Relaxed structures: Pb2ZrTiO6

A uniaxial stress strained Pb2ZrTiO6 along [100]. Positive strain is tensile. Indices refer to the conventional cell of the ordered crystal (Amm2). On the tetragonal axes of the simpler crystal in which Ti and Zr aren't told apart, [100] is of the type <100>. The atoms and the rest of the lattice relaxed, so that the only stress is the imposed one.

Pb2ZrTiO6 (Amm2), relaxed in LDA (Quantum ESPRESSO):
{"group": "Amm2", "cell": {"a": 3.987, "b": 7.944, "c": 8.248}, "sites": [["O", "2a", 0, 0, 0.5144], ["O", "2a", 0, 0, 0.9988], ["O", "2b", 0.5, 0, 0.2325], ["O", "2b", 0.5, 0, 0.7475], ["O", "4e", 0.5, 0.2406, 0.0028], ["Pb", "4d", 0, 0.2345, 0.1887], ["Ti", "2b", 0.5, 0, 0.9623], ["Zr", "2b", 0.5, 0, 0.4713]]}

Pb2ZrTiO6 (Amm2), -1% uniaxial strain along [100], relaxed in LDA (Quantum ESPRESSO):
{"group": "Amm2", "cell": {"a": 3.946, "b": 7.954, "c": 8.301}, "sites": [["O", "2a", 0, 0, 0.5178], ["O", "2a", 0, 0, 0.9991], ["O", "2b", 0.5, 0, 0.2329], ["O", "2b", 0.5, 0, 0.7478], ["O", "4e", 0.5, 0.2408, 0.0023], ["Pb", "4d", 0, 0.235, 0.1884], ["Ti", "2b", 0.5, 0, 0.9609], ["Zr", "2b", 0.5, 0, 0.4699]]}

Pb2ZrTiO6 (Amm2), +1% uniaxial strain along [100], relaxed in LDA (Quantum ESPRESSO):
{"group": "Amm2", "cell": {"a": 4.026, "b": 7.933, "c": 8.206}, "sites": [["O", "2a", 0, 0, 0.5111], ["O", "2a", 0, 0, 0.9988], ["O", "2b", 0.5, 0, 0.2321], ["O", "2b", 0.5, 0, 0.7475], ["O", "4e", 0.5, 0.2404, 0.0033], ["Pb", "4d", 0, 0.2342, 0.1888], ["Ti", "2b", 0.5, 0, 0.9637], ["Zr", "2b", 0.5, 0, 0.4724]]}

Pb2ZrTiO6 (Amm2), +2% uniaxial strain along [100], relaxed in LDA (Quantum ESPRESSO):
{"group": "Amm2", "cell": {"a": 4.066, "b": 7.921, "c": 8.167}, "sites": [["O", "2a", 0, 0, 0.5083], ["O", "2a", 0, 0, 0.9987], ["O", "2b", 0.5, 0, 0.232], ["O", "2b", 0.5, 0, 0.7473], ["O", "4e", 0.5, 0.2403, 0.0038], ["Pb", "4d", 0, 0.2339, 0.1887], ["Ti", "2b", 0.5, 0, 0.9647], ["Zr", "2b", 0.5, 0, 0.4736]]}

Pb2ZrTiO6 (Amm2), +2% uniaxial strain along [100], other dimensions held, relaxed in LDA (Quantum ESPRESSO):
{"group": "Amm2", "cell": {"a": 4.066, "b": 7.944, "c": 8.25}, "sites": [["O", "2a", 0, 0, 0.5096], ["O", "2a", 0, 0, 0.9992], ["O", "2b", 0.5, 0, 0.2342], ["O", "2b", 0.5, 0, 0.7485], ["O", "4e", 0.5, 0.24, 0.0044], ["Pb", "4d", 0, 0.2328, 0.1866], ["Ti", "2b", 0.5, 0, 0.9631], ["Zr", "2b", 0.5, 0, 0.4732]]}
